Relaxed structures: Cr3Ge

In Cr3Ge, one Cr atom in 24 was replaced by Al or Ga. All runs used one cell of 32 atoms, in which the atoms and the lattice relaxed.

Al substituting for Cr in Cr3Ge (Pm-3n), 1 in 24, relaxed in r2SCAN:
{"group": "I-4m2", "cell": {"a": 9.116, "c": 9.13}, "sites": [["Al", "2a", 0, 0, 0], ["Cr", "2b", 0, 0, 0.5], ["Cr", "2c", 0, 0.5, 0.25], ["Cr", "2d", 0, 0.5, 0.75], ["Cr", "4e", 0, 0, 0.2583], ["Cr", "4f", 0, 0.5, 0.001], ["Cr", "16j", 0.1254, 0.2497, 0.6247], ["Cr", "16j", 0.126, 0.2502, 0.1255], ["Ge", "8i", 0, 0.2507, 0.3754], ["Ge", "8i", 0, 0.2513, 0.8735]]}

Al substituting for Cr in Cr3Ge (Pm-3n), 1 in 24, relaxed in PBEsol:
{"group": "I-4m2", "cell": {"a": 9.079, "c": 9.097}, "sites": [["Al", "2a", 0, 0, 0], ["Cr", "2b", 0, 0, 0.5], ["Cr", "2c", 0, 0.5, 0.25], ["Cr", "2d", 0, 0.5, 0.75], ["Cr", "4e", 0, 0, 0.2583], ["Cr", "4f", 0, 0.5, 0.001], ["Cr", "16j", 0.1254, 0.2497, 0.6247], ["Cr", "16j", 0.1259, 0.2501, 0.1256], ["Ge", "8i", 0, 0.2506, 0.3754], ["Ge", "8i", 0, 0.2514, 0.8733]]}

Al substituting for Cr in Cr3Ge (Pm-3n), 1 in 24, relaxed in HSE06:
{"group": "I-4m2", "cell": {"a": 9.059, "c": 9.06}, "sites": [["Al", "2a", 0, 0, 0], ["Cr", "2b", 0, 0, 0.5], ["Cr", "2c", 0, 0.5, 0.25], ["Cr", "2d", 0, 0.5, 0.75], ["Cr", "4e", 0, 0, 0.2589], ["Cr", "4f", 0, 0.5, 0.001], ["Cr", "16j", 0.1254, 0.2493, 0.6243], ["Cr", "16j", 0.1263, 0.2501, 0.1251], ["Ge", "8i", 0, 0.2514, 0.375], ["Ge", "8i", 0, 0.2519, 0.8729]]}

Ga substituting for Cr in Cr3Ge (Pm-3n), 1 in 24, relaxed in r2SCAN:
{"group": "I-4m2", "cell": {"a": 9.126, "c": 9.129}, "sites": [["Cr", "2b", 0, 0, 0.5], ["Cr", "2c", 0, 0.5, 0.25], ["Cr", "2d", 0, 0.5, 0.75], ["Cr", "4e", 0, 0, 0.2584], ["Cr", "4f", 0, 0.5, 0.0012], ["Cr", "16j", 0.1255, 0.2496, 0.6247], ["Cr", "16j", 0.1262, 0.2509, 0.1256], ["Ga", "2a", 0, 0, 0], ["Ge", "8i", 0, 0.2505, 0.3754], ["Ge", "8i", 0, 0.2529, 0.8727]]}

Ga substituting for Cr in Cr3Ge (Pm-3n), 1 in 24, relaxed in PBEsol:
{"group": "I-4m2", "cell": {"a": 9.089, "c": 9.097}, "sites": [["Cr", "2b", 0, 0, 0.5], ["Cr", "2c", 0, 0.5, 0.25], ["Cr", "2d", 0, 0.5, 0.75], ["Cr", "4e", 0, 0, 0.2584], ["Cr", "4f", 0, 0.5, 0.0013], ["Cr", "16j", 0.1255, 0.2496, 0.6247], ["Cr", "16j", 0.1261, 0.2509, 0.1258], ["Ga", "2a", 0, 0, 0], ["Ge", "8i", 0, 0.2504, 0.3755], ["Ge", "8i", 0, 0.2529, 0.8726]]}

Ga substituting for Cr in Cr3Ge (Pm-3n), 1 in 24, relaxed in HSE06:
{"group": "I-4m2", "cell": {"a": 9.069, "c": 9.065}, "sites": [["Cr", "2b", 0, 0, 0.5], ["Cr", "2c", 0, 0.5, 0.25], ["Cr", "2d", 0, 0.5, 0.75], ["Cr", "4e", 0, 0, 0.2595], ["Cr", "4f", 0, 0.5, 0.0012], ["Cr", "16j", 0.1255, 0.2493, 0.6243], ["Cr", "16j", 0.1267, 0.2507, 0.1251], ["Ga", "2a", 0, 0, 0], ["Ge", "8i", 0, 0.251, 0.3751], ["Ge", "8i", 0, 0.2535, 0.8722]]}
